Relaxed structures: BN

A uniaxial stress strained BN along [1-100]. Positive strain is tensile. The atoms and the rest of the lattice relaxed, so that the only stress is the imposed one.

BN (P63/mmc), unstable to distortion according to a learned potential, relaxed in r2SCAN+rVV10 (VASP):
{"group": "P6_3/mmc", "cell": {"a": 2.501, "c": 6.531}, "sites": [["B", "2b", 0, 0, 0.25], ["N", "2d", "1/3", "2/3", 0.75]]}

BN (P63/mmc), unstable to distortion according to a learned potential, relaxed in LDA (Quantum ESPRESSO):
{"group": "P6_3/mmc", "cell": {"a": 2.491, "c": 6.517}, "sites": [["B", "2b", 0, 0, 0.25], ["N", "2d", "1/3", "2/3", 0.75]]}

BN (P63/mmc), -1.2% uniaxial strain along [1-100], relaxed in r2SCAN+rVV10 (VASP):
{"group": "Cmcm", "cell": {"a": 2.508, "b": 4.28, "c": 6.525}, "sites": [["B", "4c", 0, 0.0024, 0.75], ["N", "4c", 0, 0.332, 0.25]]}

BN (P63/mmc), -1.2% uniaxial strain along [1-100], relaxed in rev-vdW-DF2 (VASP):
{"group": "Cmcm", "cell": {"a": 2.517, "b": 4.295, "c": 6.543}, "sites": [["B", "4c", 0, 0.0018, 0.75], ["N", "4c", 0, 0.3326, 0.25]]}

BN (P63/mmc), -1.2% uniaxial strain along [1-100], relaxed in LDA (Quantum ESPRESSO):
{"group": "Cmcm", "cell": {"a": 2.499, "b": 4.263, "c": 6.512}, "sites": [["B", "4c", 0, 0.0033, 0.75], ["N", "4c", 0, 0.3313, 0.25]]}

BN (P63/mmc), -2.4% uniaxial strain along [1-100], relaxed in r2SCAN+rVV10 (VASP):
{"group": "Cmcm", "cell": {"a": 2.516, "b": 4.228, "c": 6.515}, "sites": [["B", "4c", 0, 0.0091, 0.75], ["N", "4c", 0, 0.3266, 0.25]]}

BN (P63/mmc), -2.4% uniaxial strain along [1-100], relaxed in LDA (Quantum ESPRESSO):
{"group": "Cmcm", "cell": {"a": 2.507, "b": 4.211, "c": 6.505}, "sites": [["B", "4c", 0, 0.0092, 0.75], ["N", "4c", 0, 0.3268, 0.25]]}

BN (P63/mmc), -3.6% uniaxial strain along [1-100], relaxed in r2SCAN+rVV10 (VASP):
{"group": "Cmcm", "cell": {"a": 2.524, "b": 4.176, "c": 6.506}, "sites": [["B", "4c", 0, 0.0148, 0.75], ["N", "4c", 0, 0.3223, 0.25]]}

BN (P63/mmc), -3.6% uniaxial strain along [1-100], relaxed in rev-vdW-DF2 (VASP):
{"group": "Cmcm", "cell": {"a": 2.533, "b": 4.191, "c": 6.526}, "sites": [["B", "4c", 0, 0.0125, 0.75], ["N", "4c", 0, 0.3247, 0.25]]}

BN (P63/mmc), -3.6% uniaxial strain along [1-100], relaxed in LDA (Quantum ESPRESSO):
{"group": "Cmcm", "cell": {"a": 2.515, "b": 4.159, "c": 6.498}, "sites": [["B", "4c", 0, 0.0146, 0.75], ["N", "4c", 0, 0.3229, 0.25]]}

BN (P63/mmc), -3.6% uniaxial strain along [1-100], other dimensions held, relaxed in r2SCAN+rVV10 (VASP):
{"group": "Cmcm", "cell": {"a": 2.501, "b": 4.176, "c": 6.532}, "sites": [["B", "4c", 0, 0.0084, 0.75], ["N", "4c", 0, 0.328, 0.25]]}

BN (P63/mmc), -3.6% uniaxial strain along [1-100], other dimensions held, relaxed in rev-vdW-DF2 (VASP):
{"group": "Cmcm", "cell": {"a": 2.51, "b": 4.191, "c": 6.548}, "sites": [["B", "4c", 0, 0.0074, 0.75], ["N", "4c", 0, 0.3291, 0.25]]}

BN (P63/mmc), -3.6% uniaxial strain along [1-100], other dimensions held, relaxed in LDA (Quantum ESPRESSO):
{"group": "Cmcm", "cell": {"a": 2.491, "b": 4.159, "c": 6.518}, "sites": [["B", "4c", 0, 0.0095, 0.75], ["N", "4c", 0, 0.3272, 0.25]]}
